Relaxed structures: ScAg5

Biaxial strain was applied to ScAg5 in the (010) plane. Positive strain is tensile. The atoms and the rest of the lattice relaxed, so that the only stress is the imposed one.

ScAg5 (C2/m), relaxed in PBEsol:
{"group": "C2/m", "cell": {"a": 9.183, "b": 4.064, "c": 5.826, "beta": 107.84}, "sites": [["Ag", "2c", 0, 0, 0.5], ["Ag", "4i", 0.1662, 0.5, 0.8322], ["Ag", "4i", 0.1671, 0.5, 0.3358], ["Sc", "2a", 0, 0, 0]]}

ScAg5 (C2/m), relaxed in HSE06:
{"group": "C2/m", "cell": {"a": 9.388, "b": 4.074, "c": 6.02, "beta": 107.69}, "sites": [["Ag", "2c", 0, 0, 0.5], ["Ag", "4i", 0.1668, 0.5, 0.3363], ["Ag", "4i", 0.1668, 0.5, 0.8322], ["Sc", "2a", 0, 0, 0]]}

ScAg5 (C2/m), relaxed in HSEsol:
{"group": "C2/m", "cell": {"a": 9.227, "b": 4.06, "c": 5.862, "beta": 107.51}, "sites": [["Ag", "2c", 0, 0, 0.5], ["Ag", "4i", 0.1666, 0.5, 0.832], ["Ag", "4i", 0.1672, 0.5, 0.3366], ["Sc", "2a", 0, 0, 0]]}

ScAg5 (C2/m), -1% biaxial strain in the (010) plane, relaxed in r2SCAN:
{"group": "C2/m", "cell": {"a": 9.247, "b": 4.095, "c": 5.93, "beta": 107.87}, "sites": [["Ag", "2c", 0, 0, 0.5], ["Ag", "4i", 0.1662, 0.5, 0.832], ["Ag", "4i", 0.1673, 0.5, 0.3363], ["Sc", "2a", 0, 0, 0]]}

ScAg5 (C2/m), -1% biaxial strain in the (010) plane, relaxed in PBEsol:
{"group": "C2/m", "cell": {"a": 9.093, "b": 4.125, "c": 5.768, "beta": 107.85}, "sites": [["Ag", "2c", 0, 0, 0.5], ["Ag", "4i", 0.1655, 0.5, 0.8321], ["Ag", "4i", 0.1676, 0.5, 0.3356], ["Sc", "2a", 0, 0, 0]]}

ScAg5 (C2/m), -1% biaxial strain in the (010) plane, relaxed in HSE06:
{"group": "C2/m", "cell": {"a": 9.294, "b": 4.136, "c": 5.96, "beta": 107.69}, "sites": [["Ag", "2c", 0, 0, 0.5], ["Ag", "4i", 0.1661, 0.5, 0.8323], ["Ag", "4i", 0.1674, 0.5, 0.3361], ["Sc", "2a", 0, 0, 0]]}

ScAg5 (C2/m), -1% biaxial strain in the (010) plane, relaxed in HSEsol:
{"group": "C2/m", "cell": {"a": 9.135, "b": 4.122, "c": 5.805, "beta": 107.52}, "sites": [["Ag", "2c", 0, 0, 0.5], ["Ag", "4i", 0.1658, 0.5, 0.8319], ["Ag", "4i", 0.1678, 0.5, 0.3365], ["Sc", "2a", 0, 0, 0]]}

ScAg5 (C2/m), +1% biaxial strain in the (010) plane, relaxed in r2SCAN:
{"group": "C2/m", "cell": {"a": 9.434, "b": 3.965, "c": 6.05, "beta": 107.87}, "sites": [["Ag", "2c", 0, 0, 0.5], ["Ag", "4i", 0.166, 0.5, 0.3369], ["Ag", "4i", 0.1677, 0.5, 0.8319], ["Sc", "2a", 0, 0, 0]]}

ScAg5 (C2/m), +1% biaxial strain in the (010) plane, relaxed in PBEsol:
{"group": "C2/m", "cell": {"a": 9.276, "b": 4.002, "c": 5.884, "beta": 107.85}, "sites": [["Ag", "2c", 0, 0, 0.5], ["Ag", "4i", 0.1666, 0.5, 0.3361], ["Ag", "4i", 0.1669, 0.5, 0.8322], ["Sc", "2a", 0, 0, 0]]}

ScAg5 (C2/m), +1% biaxial strain in the (010) plane, relaxed in HSE06:
{"group": "C2/m", "cell": {"a": 9.482, "b": 4.014, "c": 6.081, "beta": 107.69}, "sites": [["Ag", "2c", 0, 0, 0.5], ["Ag", "4i", 0.1661, 0.5, 0.3365], ["Ag", "4i", 0.1676, 0.5, 0.8321], ["Sc", "2a", 0, 0, 0]]}

ScAg5 (C2/m), +1% biaxial strain in the (010) plane, relaxed in HSEsol:
{"group": "C2/m", "cell": {"a": 9.32, "b": 3.998, "c": 5.922, "beta": 107.52}, "sites": [["Ag", "2c", 0, 0, 0.5], ["Ag", "4i", 0.1666, 0.5, 0.3368], ["Ag", "4i", 0.1674, 0.5, 0.8319], ["Sc", "2a", 0, 0, 0]]}

ScAg5 (C2/m), +2% biaxial strain in the (010) plane, relaxed in r2SCAN:
{"group": "C2/m", "cell": {"a": 9.527, "b": 3.906, "c": 6.11, "beta": 107.87}, "sites": [["Ag", "2c", 0, 0, 0.5], ["Ag", "4i", 0.1654, 0.5, 0.3372], ["Ag", "4i", 0.1684, 0.5, 0.8317], ["Sc", "2a", 0, 0, 0]]}

ScAg5 (C2/m), +2% biaxial strain in the (010) plane, relaxed in PBEsol:
{"group": "C2/m", "cell": {"a": 9.368, "b": 3.938, "c": 5.943, "beta": 107.85}, "sites": [["Ag", "2c", 0, 0, 0.5], ["Ag", "4i", 0.1661, 0.5, 0.3364], ["Ag", "4i", 0.1676, 0.5, 0.8321], ["Sc", "2a", 0, 0, 0]]}

ScAg5 (C2/m), +2% biaxial strain in the (010) plane, relaxed in HSE06:
{"group": "C2/m", "cell": {"a": 9.576, "b": 3.952, "c": 6.141, "beta": 107.69}, "sites": [["Ag", "2c", 0, 0, 0.5], ["Ag", "4i", 0.1655, 0.5, 0.3367], ["Ag", "4i", 0.1683, 0.5, 0.8319], ["Sc", "2a", 0, 0, 0]]}

ScAg5 (C2/m), +2% biaxial strain in the (010) plane, relaxed in HSEsol:
{"group": "C2/m", "cell": {"a": 9.412, "b": 3.937, "c": 5.981, "beta": 107.52}, "sites": [["Ag", "2c", 0, 0, 0.5], ["Ag", "4i", 0.1661, 0.5, 0.3371], ["Ag", "4i", 0.1681, 0.5, 0.8316], ["Sc", "2a", 0, 0, 0]]}

ScAg5 (C2/m), +2% biaxial strain in the (010) plane, other dimensions held, relaxed in r2SCAN:
{"group": "C2/m", "cell": {"a": 9.527, "b": 4.03, "c": 6.11, "beta": 107.87}, "sites": [["Ag", "2c", 0, 0, 0.5], ["Ag", "4i", 0.1659, 0.5, 0.3371], ["Ag", "4i", 0.1675, 0.5, 0.832], ["Sc", "2a", 0, 0, 0]]}

ScAg5 (C2/m), +2% biaxial strain in the (010) plane, other dimensions held, relaxed in PBEsol:
{"group": "C2/m", "cell": {"a": 9.368, "b": 4.064, "c": 5.943, "beta": 107.85}, "sites": [["Ag", "2c", 0, 0, 0.5], ["Ag", "4i", 0.1667, 0.5, 0.8321], ["Ag", "4i", 0.1667, 0.5, 0.3363], ["Sc", "2a", 0, 0, 0]]}

ScAg5 (C2/m), +2% biaxial strain in the (010) plane, other dimensions held, relaxed in HSE06:
{"group": "C2/m", "cell": {"a": 9.576, "b": 4.074, "c": 6.141, "beta": 107.69}, "sites": [["Ag", "2c", 0, 0, 0.5], ["Ag", "4i", 0.1661, 0.5, 0.3364], ["Ag", "4i", 0.1673, 0.5, 0.8323], ["Sc", "2a", 0, 0, 0]]}

ScAg5 (C2/m), +2% biaxial strain in the (010) plane, other dimensions held, relaxed in HSEsol:
{"group": "C2/m", "cell": {"a": 9.412, "b": 4.059, "c": 5.981, "beta": 107.52}, "sites": [["Ag", "2c", 0, 0, 0.5], ["Ag", "4i", 0.1668, 0.5, 0.3369], ["Ag", "4i", 0.1672, 0.5, 0.8319], ["Sc", "2a", 0, 0, 0]]}
